Orthorhombic Ca2FeF6 from first principles

The starting structure is that of Sr2CuF6 (Cmce), with Cu replaced by Fe, and Sr replaced by Ca.

VASP relaxed the atoms and the lattice in PBE+U, with PBE PAW potentials (F, Ca_pv, Fe_pv), a 520 eV cutoff, Gaussian smearing of 0.05 eV, U = 5.3 eV on Fe d and 5×5×4 k-points along the computed cell's own vectors. r2SCAN was run once at that geometry, with no U, from the same starting spins. The spins are collinear and spin–orbit coupling is left out, so no moment has an orbital part. An atom's moment is the part within a sphere round it, so the atoms' moments needn't add up to the cell's. In a test, such moments on V to Ni lay typically 0.2 to 0.4 μB from measured ordered moments. In a test, a search of spin orders like the one below ended with antiparallel spins for three in four known antiferromagnets, and with parallel ones for seven in eight ferromagnets.

Computing times, on virtual CPUs of a shared Intel Xeon server
Method | k-points | Work | Runs | Total CPU time
PBE+U (VASP) | 5×5×4 | 1 cell of 18 atoms, relaxed | 5 | 4 h
r2SCAN (VASP) | 5×5×4 | 1 cell of 18 atoms, fixed geometry | 1 | 1.8 h
A total includes any relaxation, mostly from another method's geometry, and further runs for band edges, spin states, other properties or references, whose cells and meshes can differ.

A machine-learned potential finds that the relaxed structure, once disturbed, distorts and gains about 10 meV per atom or more. The PBE+U formation energy is against the pure elements, each relaxed by the same method but with no U on Fe. It includes the fitted corrections of Wang et al. (2021) that the Materials Project uses: −0.462 eV for each F and −2.256 eV for each Fe. In a test on known compounds, such values lay typically 0.05 eV per atom from measured enthalpies, and over 0.18 in one case of ten. It doesn't show whether the crystal is stable against other compounds.

Property | Method and value
Net spin moment of the 18-atom cell | PBE+U gives 0.00 μB, r2SCAN gives 0.00 μB
Formation energy | PBE+U gives −3.670 eV/atom
Volume | PBE+U gives 13.48 Å³ per atom

In PBE+U the state given has antiparallel spins that cancel, and a gap at the computed k-points. Its spins started with sizes of 5 μB on Fe. The crystal was first relaxed from a start with parallel spins, and one other pattern of signs was then tried at that geometry. That lay 2 meV per atom of Fe below the first state, so it was relaxed in its turn and is the one given. The first had parallel spins, with a net moment of 8.00 μB for this cell. So small a difference leaves the true order open. The relaxation kept the symmetry of the atoms and their starting spins. Any distortions of under 0.02 Å were then averaged out.

The crystal is orthorhombic (Cmce). Its 18-atom cell in POSCAR format:
Ca2FeF6
1.0
8.1725 -2.7258 0
8.1725 2.7258 0
0 0 5.4458
F Ca Fe
12 4 2
Direct
0.8869 0.2808 0.3018
0.4898 0.0102 0.25
0.0102 0.4898 0.75
0.1131 0.7192 0.6982
0.5102 0.9898 0.75
0.2808 0.8869 0.6982
0.6131 0.2192 0.8018
0.7808 0.3869 0.8018
0.9898 0.5102 0.25
0.2192 0.6131 0.1982
0.3869 0.7808 0.1982
0.7192 0.1131 0.3018
0.3343 0.3343 0.5
0.8343 0.8343 0
0.1657 0.1657 0
0.6657 0.6657 0.5
0 0 0.5
0.5 0.5 0

Spin moments in μB, in the same order of atoms:
PBE+U: 0.01 0.00 0.00 0.01 0.00 0.01 −0.01 −0.01 0.00 −0.01 −0.01 0.01 0.00 0.00 0.00 0.00 3.78 −3.78
r2SCAN: 0.02 0.00 0.00 0.02 0.00 0.02 −0.02 −0.02 0.00 −0.02 −0.02 0.02 0.00 0.00 0.00 0.00 3.70 −3.70